Relaxed structures: BaHfN2

Films of BaHfN2 with (11-20) faces were cut to different thicknesses. Each has the bulk's composition, and bare surfaces. Indices refer to the conventional cell of the ordered crystal (R3m). The in-plane lattice was held at the bulk's, and all atoms relaxed.

BaHfN2 (R3m), relaxed in PBEsol (Quantum ESPRESSO):
{"group": "R3m", "cell": {"a": 3.635, "c": 20.323}, "sites": [["Ba", "3a", 0, 0, 0.9991], ["Hf", "3a", 0, 0, 0.5054], ["N", "3a", 0, 0, 0.1446], ["N", "3a", 0, 0, 0.6009]]}

The (11-20) surface of BaHfN2 (R3m), 3.6 Å film, relaxed in PBEsol (Quantum ESPRESSO):
8
Lattice="7.0916 0.0017 0 -1.864 6.0127 0 0 0 14.8176" pbc="T T F"
Ba -0.585 3.025 6.513
N 2.46 0.707 6.804
N 4.076 4.29 6.858
Hf 2.266 5.51 7.272
Hf 3.198 2.503 7.546
N 5.008 1.284 7.959
N 1.528 3.713 8.014
Ba 0.347 0.019 8.305

The (11-20) surface of BaHfN2 (R3m), 5.5 Å film, relaxed in PBEsol (Quantum ESPRESSO):
12
Lattice="7.0916 0.0017 0 -1.864 6.0127 0 0 0 16.6351" pbc="T T F"
Ba 6.017 3.067 6.182
N 5.484 0.641 6.363
Hf 1.849 5.908 6.646
N 1.789 3.906 6.749
Ba -0.019 0.094 8.318
N 2.858 0.818 8.318
Hf 2.815 3.036 8.318
N 4.761 3.594 8.318
N 1.789 3.906 9.887
Hf 1.849 5.908 9.989
N 5.484 0.641 10.272
Ba 6.017 3.067 10.453

The (11-20) surface of BaHfN2 (R3m), 7.3 Å film, relaxed in PBEsol (Quantum ESPRESSO):
16
Lattice="7.0916 0.0017 0 -1.864 6.0127 0 0 0 18.4527" pbc="T T F"
Ba 5.984 3.035 6.085
N 5.46 0.596 6.279
Hf 1.82 5.898 6.655
N 1.624 3.901 6.94
Ba 0.014 0.11 8.206
N 4.713 3.636 8.162
N 2.946 0.854 8.292
Hf 2.828 3.022 8.358
Hf 3.76 0.016 10.095
Ba -0.918 3.116 10.247
N 2.014 3.861 10.161
N 5.645 0.629 10.291
N 2.556 0.894 11.513
Hf 2.752 2.892 11.798
N 4.528 3.602 12.173
Ba 6.916 0.029 12.367

The (11-20) surface of BaHfN2 (R3m), 9.1 Å film, relaxed in PBEsol (Quantum ESPRESSO):
20
Lattice="7.0916 0.0017 0 -1.864 6.0127 0 0 0 20.2703" pbc="T T F"
Ba 5.919 2.995 5.985
N 5.302 0.585 6.218
Hf 1.705 5.874 6.721
N 1.562 3.873 6.978
Ba -0.029 0.116 8.045
N 4.734 3.638 8.059
Hf 2.862 3.019 8.345
N 2.906 0.83 8.421
N 5.712 0.691 10.135
Ba -0.82 3.197 10.135
N 2.18 3.874 10.135
Hf 2 6.013 10.135
N 2.906 0.83 11.849
Hf 2.862 3.019 11.926
Ba -0.029 0.116 12.225
N 4.734 3.638 12.211
N 1.562 3.873 13.293
Hf 1.705 5.874 13.549
N 5.302 0.585 14.052
Ba 5.919 2.995 14.285
